Relaxed structures: ScN

A uniaxial stress strained ScN along [001]. Positive strain is tensile. The atoms and the rest of the lattice relaxed, so that the only stress is the imposed one.

ScN (Fm-3m), +1% uniaxial strain along [001], relaxed in PBE (GPAW):
{"group": "I4/mmm", "cell": {"a": 3.18, "c": 4.551}, "sites": [["N", "2b", 0, 0, 0.5], ["Sc", "2a", 0, 0, 0]]}

ScN (Fm-3m), +2% uniaxial strain along [001], relaxed in PBE (GPAW):
{"group": "I4/mmm", "cell": {"a": 3.173, "c": 4.596}, "sites": [["N", "2b", 0, 0, 0.5], ["Sc", "2a", 0, 0, 0]]}

ScN (Fm-3m), +3% uniaxial strain along [001], relaxed in PBE (GPAW):
{"group": "I4/mmm", "cell": {"a": 3.167, "c": 4.641}, "sites": [["N", "2b", 0, 0, 0.5], ["Sc", "2a", 0, 0, 0]]}

ScN (Fm-3m), +3% uniaxial strain along [001], other dimensions held, relaxed in PBE (GPAW):
{"group": "I4/mmm", "cell": {"a": 3.186, "c": 4.641}, "sites": [["N", "2b", 0, 0, 0.5], ["Sc", "2a", 0, 0, 0]]}
